Tetragonal BaZnGa from first principles

This crystal was modelled from BaPdGa (P4/nmm) by replacing Pd by Zn.

The geometry is from PBEsol (420 eV cutoff) under symmetry constraints. Values from the machine-learned potential MACE-MPA-0 follow a separate relaxation.

Computing times, on virtual CPUs of a shared AMD EPYC server
Method | k-points | One run
PBEsol | 8×8×5 | 26 s on 1 CPU
r2SCAN | 8×8×5 | 25 s on 1 CPU
HSE06 | 7×7×4 | 30 s on 4 CPUs
HISS | 7×7×4 | 34 s on 4 CPUs
MACE-MPA-0 | n/a | under 1 s on 1 CPU
One run is the wall time to compute the 6-atom cell from scratch, at fixed geometry with those k-points, plus any analysis of its bands, orbitals and charges, which differs between methods.

The plasma energy is the unscreened one, from the bands' slopes on the Fermi surface, which was sampled on a fine grid of its own, and not on the k-mesh. It is not the plasmon's energy, which is shifted by transitions between bands. Among metals that have been measured, Drude fits to optical data mostly come within 10% of such values for simple and noble metals. They are up to about 40% lower for transition metals and their compounds, and lower still for strongly correlated ones. The mean over directions is a root mean square, and can be far from the value in any one direction: here the values in the basal plane and along c differ by a factor of up to 2.6. The product ρλ of resistivity and mean free path follows from the Fermi surface alone, which was sampled on a fine grid of its own, and not on the k-mesh. It assumes one mean free path λ for all electrons, and gives neither ρ nor λ by itself. The smaller it is, the less resistivity a thin film's or wire's surfaces add. As a guide to real films it is rough: among metals that have been measured, fits to resistivity against thickness match it for some, and are larger for most, at times tenfold. The mean over directions is a harmonic one, and can be far from the value in any one direction: here the values in the basal plane and along c differ by a factor of up to 5.2.

{"space_group": "P4/nmm (No. 129, origin choice 1)", "abc_angstrom": [4.508, 4.508, 7.686], "angles": [90, 90, 90], "sites": [["Ga", "2c", 0, 0.5, 0.1781], ["Zn", "2a", 0, 0, 0], ["Ba", "2c", 0.5, 0, 0.3229]]}

At 0 K, PBEsol finds no imaginary vibration in a supercell of 108 atoms.

Method | Formation energy (eV/atom) | Volume per atom (Å³) | Drude plasma energy (mean over directions), in eV | Resistivity times mean free path, ρλ (mean over directions), in 10⁻¹⁶ Ω m²
PBEsol | −0.348 | 26.03 | 3.50 | 18.6
MACE-MPA-0 | −0.331 | 28.46 | n/a | n/a

It has no band gap in PBEsol, and the states at the Fermi level are mainly Ga p and Ba d. It has none in HSE06 or HISS either.

A sample of this composition has been made, with a cell that fits I4/mmm (Jo et al., 2017).